Relaxed structures: CSi3

One point defect at a time was put into CSi3: Si vacancy (next to 4 Si); Si vacancy (next to 3 C). The perfect cell has 28 atoms. Its lattice was held, and the atoms relaxed.

A neutral Si vacancy (next to 4 Si) in CSi3 (R3m), 28-atom cell, relaxed in PBEsol (Quantum ESPRESSO):
{"group": "R3", "cell": {"a": 8.71, "c": 18.048}, "sites": [["C", "3a", 0, 0, 0.2466], ["C", "9b", 0.0462, 0.2345, 0.9177], ["C", "9b", 0.1426, 0.7158, 0.246], ["Si", "3a", 0, 0, 0.1392], ["Si", "3a", 0, 0, 0.6215], ["Si", "9b", 0.0301, 0.1779, 0.8127], ["Si", "9b", 0.0478, 0.2394, 0.2778], ["Si", "9b", 0.0632, 0.257, 0.4104], ["Si", "9b", 0.14, 0.7151, 0.6148], ["Si", "9b", 0.1478, 0.7432, 0.7464], ["Si", "9b", 0.1489, 0.7287, 0.1406]]}

A neutral Si vacancy (next to 3 C) in CSi3 (R3m), 28-atom cell, relaxed in PBEsol (Quantum ESPRESSO):
{"group": "R3", "cell": {"a": 8.71, "c": 18.048}, "sites": [["C", "3a", 0, 0, 0.8229], ["C", "9b", 0.0462, 0.2345, 0.4939], ["C", "9b", 0.1426, 0.7158, 0.8222], ["Si", "3a", 0, 0, 0.1978], ["Si", "3a", 0, 0, 0.7155], ["Si", "9b", 0.0301, 0.1779, 0.3889], ["Si", "9b", 0.0478, 0.2394, 0.854], ["Si", "9b", 0.0632, 0.257, 0.9867], ["Si", "9b", 0.14, 0.7151, 0.191], ["Si", "9b", 0.1478, 0.7432, 0.3226], ["Si", "9b", 0.1489, 0.7287, 0.7168]]}
